Relaxed structures: Ca2CuSbO4

Hydrostatic pressure was applied to Ca2CuSbO4. The atoms and the lattice relaxed at each pressure.

Ca2CuSbO4 (P4/mmm), at 5 GPa, relaxed in PBE (VASP):
{"group": "P4/mmm", "cell": {"a": 4.13, "c": 6.209}, "sites": [["Ca", "2h", 0.5, 0.5, 0.2724], ["Cu", "1b", 0, 0, 0.5], ["O", "2e", 0, 0.5, 0.5], ["O", "2f", 0, 0.5, 0], ["Sb", "1a", 0, 0, 0]]}

Ca2CuSbO4 (P4/mmm), at 10 GPa, relaxed in PBE (VASP):
{"group": "P4/mmm", "cell": {"a": 4.098, "c": 6.033}, "sites": [["Ca", "2h", 0.5, 0.5, 0.2709], ["Cu", "1b", 0, 0, 0.5], ["O", "2e", 0, 0.5, 0.5], ["O", "2f", 0, 0.5, 0], ["Sb", "1a", 0, 0, 0]]}

Ca2CuSbO4 (P4/mmm), at 15 GPa, relaxed in PBE (VASP):
{"group": "P4/mmm", "cell": {"a": 4.069, "c": 5.893}, "sites": [["Ca", "2h", 0.5, 0.5, 0.2697], ["Cu", "1b", 0, 0, 0.5], ["O", "2e", 0, 0.5, 0.5], ["O", "2f", 0, 0.5, 0], ["Sb", "1a", 0, 0, 0]]}

Ca2CuSbO4 (P4/mmm), at 20 GPa, relaxed in PBE (VASP):
{"group": "P4/mmm", "cell": {"a": 4.043, "c": 5.78}, "sites": [["Ca", "2h", 0.5, 0.5, 0.2688], ["Cu", "1b", 0, 0, 0.5], ["O", "2e", 0, 0.5, 0.5], ["O", "2f", 0, 0.5, 0], ["Sb", "1a", 0, 0, 0]]}
